Relaxed structures: In2B2NAs3

Hydrostatic pressure was applied to In2B2NAs3. The atoms and the lattice relaxed at each pressure.

In2B2NAs3 (Amm2), unstable to distortion according to a learned potential, relaxed in r2SCAN:
{"group": "Amm2", "cell": {"a": 2.74, "b": 7.386, "c": 14.308}, "sites": [["As", "2b", 0.5, 0, 0.8977], ["As", "4d", 0, 0.2455, 0.5718], ["B", "2a", 0, 0, 0.0074], ["B", "2a", 0, 0, 0.4612], ["In", "4e", 0.5, 0.204, 0.2851], ["N", "2b", 0.5, 0, 0.4198]]}

In2B2NAs3 (Amm2), unstable to distortion according to a learned potential, relaxed in PBEsol:
{"group": "Amm2", "cell": {"a": 2.744, "b": 7.303, "c": 13.983}, "sites": [["As", "2b", 0.5, 0, 0.8956], ["As", "4d", 0, 0.2429, 0.5744], ["B", "2a", 0, 0, 0.0085], ["B", "2a", 0, 0, 0.4635], ["In", "4e", 0.5, 0.2008, 0.2806], ["N", "2b", 0.5, 0, 0.4225]]}

In2B2NAs3 (Amm2), unstable to distortion according to a learned potential, relaxed in HSE06:
{"group": "Amm2", "cell": {"a": 2.726, "b": 7.431, "c": 14.232}, "sites": [["As", "2b", 0.5, 0, 0.897], ["As", "4d", 0, 0.2451, 0.5707], ["B", "2a", 0, 0, 0.01], ["B", "2a", 0, 0, 0.4607], ["In", "4e", 0.5, 0.2041, 0.2858], ["N", "2b", 0.5, 0, 0.4193]]}

In2B2NAs3 (Amm2), unstable to distortion according to a learned potential, relaxed in HSEsol:
{"group": "Amm2", "cell": {"a": 2.726, "b": 7.354, "c": 13.709}, "sites": [["As", "2b", 0.5, 0, 0.8925], ["As", "4d", 0, 0.2442, 0.5747], ["B", "2a", 0, 0, 0.0099], ["B", "2a", 0, 0, 0.4638], ["In", "4e", 0.5, 0.2, 0.2812], ["N", "2b", 0.5, 0, 0.4218]]}

In2B2NAs3 (Amm2), at 3 GPa, relaxed in r2SCAN:
{"group": "Amm2", "cell": {"a": 2.74, "b": 7.24, "c": 13.782}, "sites": [["As", "2b", 0.5, 0, 0.8937], ["As", "4d", 0, 0.2424, 0.5759], ["B", "2a", 0, 0, 0.0076], ["B", "2a", 0, 0, 0.4652], ["In", "4e", 0.5, 0.1993, 0.2796], ["N", "2b", 0.5, 0, 0.4226]]}

In2B2NAs3 (Amm2), at 3 GPa, relaxed in PBEsol:
{"group": "Amm2", "cell": {"a": 2.739, "b": 7.168, "c": 13.606}, "sites": [["As", "2b", 0.5, 0, 0.8938], ["As", "4d", 0, 0.2391, 0.5771], ["B", "2a", 0, 0, 0.0095], ["B", "2a", 0, 0, 0.4654], ["In", "4e", 0.5, 0.1992, 0.2771], ["N", "2b", 0.5, 0, 0.423]]}

In2B2NAs3 (Amm2), at 3 GPa, relaxed in HSE06:
{"group": "Amm2", "cell": {"a": 2.747, "b": 7.302, "c": 13.389}, "sites": [["As", "2b", 0.5, 0, 0.8878], ["As", "4d", 0, 0.2441, 0.5784], ["B", "2a", 0, 0, 0.0089], ["B", "2a", 0, 0, 0.4683], ["In", "4e", 0.5, 0.1943, 0.2757], ["N", "2b", 0.5, 0, 0.4267]]}

In2B2NAs3 (Amm2), at 3 GPa, relaxed in HSEsol:
{"group": "Amm2", "cell": {"a": 2.733, "b": 7.229, "c": 13.254}, "sites": [["As", "2b", 0.5, 0, 0.8877], ["As", "4d", 0, 0.2421, 0.5789], ["B", "2a", 0, 0, 0.0094], ["B", "2a", 0, 0, 0.4682], ["In", "4e", 0.5, 0.1942, 0.2757], ["N", "2b", 0.5, 0, 0.4254]]}

In2B2NAs3 (Amm2), at 6 GPa, relaxed in r2SCAN:
{"group": "Amm2", "cell": {"a": 2.741, "b": 7.143, "c": 13.402}, "sites": [["As", "2b", 0.5, 0, 0.8913], ["As", "4d", 0, 0.2398, 0.5782], ["B", "2a", 0, 0, 0.0083], ["B", "2a", 0, 0, 0.4676], ["In", "4e", 0.5, 0.197, 0.2763], ["N", "2b", 0.5, 0, 0.4237]]}

In2B2NAs3 (Amm2), at 6 GPa, relaxed in PBEsol:
{"group": "Amm2", "cell": {"a": 2.738, "b": 7.073, "c": 13.285}, "sites": [["As", "2b", 0.5, 0, 0.8925], ["As", "4d", 0, 0.2363, 0.5789], ["B", "2a", 0, 0, 0.0106], ["B", "2a", 0, 0, 0.4666], ["In", "4e", 0.5, 0.1983, 0.2746], ["N", "2b", 0.5, 0, 0.4231]]}

In2B2NAs3 (Amm2), at 6 GPa, relaxed in HSE06:
{"group": "Amm2", "cell": {"a": 2.732, "b": 7.191, "c": 13.227}, "sites": [["As", "2b", 0.5, 0, 0.8881], ["As", "4d", 0, 0.2406, 0.5795], ["B", "2a", 0, 0, 0.01], ["B", "2a", 0, 0, 0.4683], ["In", "4e", 0.5, 0.1946, 0.2748], ["N", "2b", 0.5, 0, 0.4251]]}

In2B2NAs3 (Amm2), at 6 GPa, relaxed in HSEsol:
{"group": "Amm2", "cell": {"a": 2.719, "b": 7.127, "c": 13.105}, "sites": [["As", "2b", 0.5, 0, 0.8879], ["As", "4d", 0, 0.2389, 0.5799], ["B", "2a", 0, 0, 0.0104], ["B", "2a", 0, 0, 0.4682], ["In", "4e", 0.5, 0.1945, 0.2748], ["N", "2b", 0.5, 0, 0.424]]}

In2B2NAs3 (Amm2), at 9 GPa, relaxed in r2SCAN:
{"group": "Amm2", "cell": {"a": 2.75, "b": 7.069, "c": 13.047}, "sites": [["As", "2b", 0.5, 0, 0.8896], ["As", "4d", 0, 0.2378, 0.58], ["B", "2a", 0, 0, 0.0091], ["B", "2a", 0, 0, 0.4694], ["In", "4e", 0.5, 0.196, 0.2739], ["N", "2b", 0.5, 0, 0.4242]]}

In2B2NAs3 (Amm2), at 9 GPa, relaxed in PBEsol:
{"group": "Amm2", "cell": {"a": 2.74, "b": 7.008, "c": 12.985}, "sites": [["As", "2b", 0.5, 0, 0.8912], ["As", "4d", 0, 0.2347, 0.5804], ["B", "2a", 0, 0, 0.0113], ["B", "2a", 0, 0, 0.4678], ["In", "4e", 0.5, 0.1976, 0.2729], ["N", "2b", 0.5, 0, 0.4232]]}

In2B2NAs3 (Amm2), at 9 GPa, relaxed in HSE06:
{"group": "Amm2", "cell": {"a": 2.719, "b": 7.097, "c": 13.096}, "sites": [["As", "2b", 0.5, 0, 0.8885], ["As", "4d", 0, 0.2376, 0.5802], ["B", "2a", 0, 0, 0.0111], ["B", "2a", 0, 0, 0.4681], ["In", "4e", 0.5, 0.1952, 0.2741], ["N", "2b", 0.5, 0, 0.4237]]}

In2B2NAs3 (Amm2), at 9 GPa, relaxed in HSEsol:
{"group": "Amm2", "cell": {"a": 2.706, "b": 7.041, "c": 12.976}, "sites": [["As", "2b", 0.5, 0, 0.8882], ["As", "4d", 0, 0.2361, 0.5807], ["B", "2a", 0, 0, 0.0115], ["B", "2a", 0, 0, 0.4681], ["In", "4e", 0.5, 0.195, 0.2741], ["N", "2b", 0.5, 0, 0.4227]]}
